Crystal record: ZnGaPO (Pca21)

This crystal was derived from ZnGaNO (Pca21) by replacing N by P.

Method
The geometry is from r2SCAN (500 eV cutoff) under symmetry constraints. Values from the hybrid HSE06 and PBEsol follow a separate relaxation.

Computing times, on virtual CPUs of a shared Intel Xeon server
Method | k-points | One run
r2SCAN | 4×4×5 | 2.7 min on 2 CPUs
PBEsol | 4×4×5 | 3 min on 1 CPU
DD-PBE0 | 3×2×3 | 4.8 min on 1 CPU
HSE06 | 3×3×3 | 3.8 min on 2 CPUs
One run is the wall time to compute the 16-atom cell from scratch, at fixed geometry with those k-points, plus any analysis of its bands, orbitals and charges, which differs between methods. One run of DD-PBE0 leaves out the run for its permittivity. Semilocal runs correct the energies, forces and stresses of HSE06 for a coarse k-mesh, and a single run's time leaves them out.

The formation energy's elemental references include orthorhombic P. The HSE06 k-mesh is coarse, which can put its gap about 0.05 eV off.

Structure
The crystal is orthorhombic (Pca21). Its primitive cell in POSCAR format:
ZnGaPO
1.0
6.0868 0 0
0 7.0088 0
0 0 5.8589
P O Zn Ga
4 4 4 4
Direct
0.0777 0.6458 0.365
0.9223 0.3542 0.865
0.4223 0.6458 0.865
0.5777 0.3542 0.365
0.0851 0.1095 0.3894
0.9149 0.8905 0.8894
0.4149 0.1095 0.8894
0.5851 0.8905 0.3894
0.1066 0.103 0.0361
0.8934 0.897 0.5361
0.3934 0.103 0.5361
0.6066 0.897 0.0361
0.0555 0.653 0.9716
0.9445 0.347 0.4716
0.4445 0.653 0.4716
0.5555 0.347 0.9716

Zn has 3 O at 2.06 to 2.08 and 1 P at 2.32 Å; Ga has 1 O at 1.93 and 3 P at 2.31 to 2.33 Å.

Properties
Property | r2SCAN | HSE06 | PBEsol
Band gap (eV) | 1.44 | 1.90 | 0.94
Formation energy (eV/atom) | −0.977 | −0.926 | −0.855
Volume per atom (Å³) | 15.62 | 15.78 | 15.49
Mean static permittivity | 12.2 | n/a | n/a
Bulk modulus (GPa) | n/a | 99 | 100
Harmonic-mean electron mass (m_e) | 0.180 | 0.192 | 0.144

In r2SCAN the gap is indirect.

Stability
At 0 K, r2SCAN finds no imaginary vibration at the zone centre.